Relaxed structures: ScVO4

In ScVO4, one Sc atom in 6 was replaced by Sb or Bi. All runs used one cell of 36 atoms, in which the atoms and the lattice relaxed.

ScVO4 (I41/amd), relaxed in r2SCAN+SOC:
{"group": "I4_1/amd", "origin": 2, "cell": {"a": 6.78, "c": 6.117}, "sites": [["O", "16h", 0, 0.0571, 0.197], ["Sc", "4a", 0, 0.25, 0.875], ["V", "4b", 0, 0.25, 0.375]]}

ScVO4 (I41/amd), relaxed in PBE0:
{"group": "I4_1/amd", "origin": 2, "cell": {"a": 6.773, "c": 6.097}, "sites": [["O", "16h", 0, 0.0581, 0.1978], ["Sc", "4a", 0, 0.25, 0.875], ["V", "4b", 0, 0.25, 0.375]]}

Sb substituting for Sc in ScVO4 (I41/amd), 1 in 6, relaxed in HSE06:
{"group": "I-4m2", "cell": {"a": 6.836, "c": 18.412}, "sites": [["O", "8i", 0, 0.1903, 0.4409], ["O", "8i", 0, 0.1919, 0.7722], ["O", "8i", 0, 0.1929, 0.1119], ["O", "8i", 0, 0.3083, 0.6426], ["O", "8i", 0, 0.309, 0.3088], ["O", "8i", 0, 0.3171, 0.9771], ["Sb", "2a", 0, 0, 0], ["Sc", "2d", 0, 0.5, 0.75], ["Sc", "4e", 0, 0, 0.3345], ["Sc", "4f", 0, 0.5, 0.0845], ["V", "2b", 0, 0, 0.5], ["V", "2c", 0, 0.5, 0.25], ["V", "4e", 0, 0, 0.1701], ["V", "4f", 0, 0.5, 0.5843]]}

Sb substituting for Sc in ScVO4 (I41/amd), 1 in 6, relaxed in PBEsol:
{"group": "I-4m2", "cell": {"a": 6.827, "c": 18.354}, "sites": [["O", "8i", 0, 0.1919, 0.4403], ["O", "8i", 0, 0.1938, 0.7715], ["O", "8i", 0, 0.1942, 0.1113], ["O", "8i", 0, 0.3067, 0.6431], ["O", "8i", 0, 0.3073, 0.3094], ["O", "8i", 0, 0.3162, 0.9782], ["Sb", "2a", 0, 0, 0], ["Sc", "2d", 0, 0.5, 0.75], ["Sc", "4e", 0, 0, 0.3346], ["Sc", "4f", 0, 0.5, 0.0845], ["V", "2b", 0, 0, 0.5], ["V", "2c", 0, 0.5, 0.25], ["V", "4e", 0, 0, 0.1704], ["V", "4f", 0, 0.5, 0.5843]]}

Sb substituting for Sc in ScVO4 (I41/amd), 1 in 6, relaxed in r2SCAN:
{"group": "I-4m2", "cell": {"a": 6.834, "c": 18.483}, "sites": [["O", "8i", 0, 0.1916, 0.4406], ["O", "8i", 0, 0.1932, 0.772], ["O", "8i", 0, 0.1937, 0.1113], ["O", "8i", 0, 0.3071, 0.6428], ["O", "8i", 0, 0.3078, 0.3091], ["O", "8i", 0, 0.3157, 0.9775], ["Sb", "2a", 0, 0, 0], ["Sc", "2d", 0, 0.5, 0.75], ["Sc", "4e", 0, 0, 0.3344], ["Sc", "4f", 0, 0.5, 0.0845], ["V", "2b", 0, 0, 0.5], ["V", "2c", 0, 0.5, 0.25], ["V", "4e", 0, 0, 0.1701], ["V", "4f", 0, 0.5, 0.5843]]}

Sb substituting for Sc in ScVO4 (I41/amd), 1 in 6, relaxed in r2SCAN+SOC:
{"group": "I-4m2", "cell": {"a": 6.834, "c": 18.483}, "sites": [["O", "8i", 0, 0.1916, 0.4406], ["O", "8i", 0, 0.1932, 0.772], ["O", "8i", 0, 0.1937, 0.1113], ["O", "8i", 0, 0.3071, 0.6428], ["O", "8i", 0, 0.3078, 0.3091], ["O", "8i", 0, 0.3157, 0.9775], ["Sb", "2a", 0, 0, 0], ["Sc", "2d", 0, 0.5, 0.75], ["Sc", "4e", 0, 0, 0.3345], ["Sc", "4f", 0, 0.5, 0.0845], ["V", "2b", 0, 0, 0.5], ["V", "2c", 0, 0.5, 0.25], ["V", "4e", 0, 0, 0.1702], ["V", "4f", 0, 0.5, 0.5843]]}

Sb substituting for Sc in ScVO4 (I41/amd), 1 in 6, relaxed in PBE0:
{"group": "I-4m2", "cell": {"a": 6.835, "c": 18.411}, "sites": [["O", "8i", 0, 0.1903, 0.4409], ["O", "8i", 0, 0.1919, 0.7722], ["O", "8i", 0, 0.193, 0.1119], ["O", "8i", 0, 0.3083, 0.6426], ["O", "8i", 0, 0.309, 0.3088], ["O", "8i", 0, 0.3171, 0.9771], ["Sb", "2a", 0, 0, 0], ["Sc", "2d", 0, 0.5, 0.75], ["Sc", "4e", 0, 0, 0.3345], ["Sc", "4f", 0, 0.5, 0.0845], ["V", "2b", 0, 0, 0.5], ["V", "2c", 0, 0.5, 0.25], ["V", "4e", 0, 0, 0.1702], ["V", "4f", 0, 0.5, 0.5843]]}

Bi substituting for Sc in ScVO4 (I41/amd), 1 in 6, relaxed in HSE06:
{"group": "I-4m2", "cell": {"a": 6.876, "c": 18.419}, "sites": [["Bi", "2a", 0, 0, 0], ["O", "8i", 0, 0.1892, 0.4407], ["O", "8i", 0, 0.1913, 0.7715], ["O", "8i", 0, 0.1943, 0.114], ["O", "8i", 0, 0.309, 0.6428], ["O", "8i", 0, 0.3096, 0.3088], ["O", "8i", 0, 0.3217, 0.9776], ["Sc", "2d", 0, 0.5, 0.75], ["Sc", "4e", 0, 0, 0.3348], ["Sc", "4f", 0, 0.5, 0.085], ["V", "2b", 0, 0, 0.5], ["V", "2c", 0, 0.5, 0.25], ["V", "4e", 0, 0, 0.1712], ["V", "4f", 0, 0.5, 0.5847]]}

Bi substituting for Sc in ScVO4 (I41/amd), 1 in 6, relaxed in PBEsol:
{"group": "I-4m2", "cell": {"a": 6.869, "c": 18.359}, "sites": [["Bi", "2c", 0, 0.5, 0.25], ["O", "8i", 0, 0.1787, 0.2287], ["O", "8i", 0, 0.1923, 0.5592], ["O", "8i", 0, 0.1927, 0.8934], ["O", "8i", 0, 0.3038, 0.3637], ["O", "8i", 0, 0.3068, 0.0208], ["O", "8i", 0, 0.3092, 0.6901], ["Sc", "2a", 0, 0, 0], ["Sc", "4e", 0, 0, 0.335], ["Sc", "4f", 0, 0.5, 0.585], ["V", "2b", 0, 0, 0.5], ["V", "2d", 0, 0.5, 0.75], ["V", "4e", 0, 0, 0.1653], ["V", "4f", 0, 0.5, 0.0786]]}

Bi substituting for Sc in ScVO4 (I41/amd), 1 in 6, relaxed in r2SCAN:
{"group": "I-4m2", "cell": {"a": 6.877, "c": 18.488}, "sites": [["Bi", "2a", 0, 0, 0], ["O", "8i", 0, 0.1905, 0.4405], ["O", "8i", 0, 0.1926, 0.7713], ["O", "8i", 0, 0.1956, 0.1137], ["O", "8i", 0, 0.3077, 0.6432], ["O", "8i", 0, 0.3082, 0.3089], ["O", "8i", 0, 0.321, 0.9779], ["Sc", "2d", 0, 0.5, 0.75], ["Sc", "4e", 0, 0, 0.3348], ["Sc", "4f", 0, 0.5, 0.085], ["V", "2b", 0, 0, 0.5], ["V", "2c", 0, 0.5, 0.25], ["V", "4e", 0, 0, 0.1711], ["V", "4f", 0, 0.5, 0.5848]]}

Bi substituting for Sc in ScVO4 (I41/amd), 1 in 6, relaxed in r2SCAN+SOC:
{"group": "I-4m2", "cell": {"a": 6.877, "c": 18.489}, "sites": [["Bi", "2c", 0, 0.5, 0.25], ["O", "8i", 0, 0.1789, 0.228], ["O", "8i", 0, 0.1918, 0.5589], ["O", "8i", 0, 0.1922, 0.8932], ["O", "8i", 0, 0.3042, 0.3638], ["O", "8i", 0, 0.3074, 0.0213], ["O", "8i", 0, 0.3095, 0.6904], ["Sc", "2a", 0, 0, 0], ["Sc", "4e", 0, 0, 0.335], ["Sc", "4f", 0, 0.5, 0.5848], ["V", "2b", 0, 0, 0.5], ["V", "2d", 0, 0.5, 0.75], ["V", "4e", 0, 0, 0.1652], ["V", "4f", 0, 0.5, 0.0788]]}

Bi substituting for Sc in ScVO4 (I41/amd), 1 in 6, relaxed in PBE0:
{"group": "I-4m2", "cell": {"a": 6.874, "c": 18.419}, "sites": [["Bi", "2a", 0, 0, 0], ["O", "8i", 0, 0.1893, 0.4407], ["O", "8i", 0, 0.1913, 0.7714], ["O", "8i", 0, 0.1944, 0.1141], ["O", "8i", 0, 0.3089, 0.6428], ["O", "8i", 0, 0.3095, 0.3087], ["O", "8i", 0, 0.3218, 0.9776], ["Sc", "2d", 0, 0.5, 0.75], ["Sc", "4e", 0, 0, 0.3348], ["Sc", "4f", 0, 0.5, 0.085], ["V", "2b", 0, 0, 0.5], ["V", "2c", 0, 0.5, 0.25], ["V", "4e", 0, 0, 0.1712], ["V", "4f", 0, 0.5, 0.5847]]}
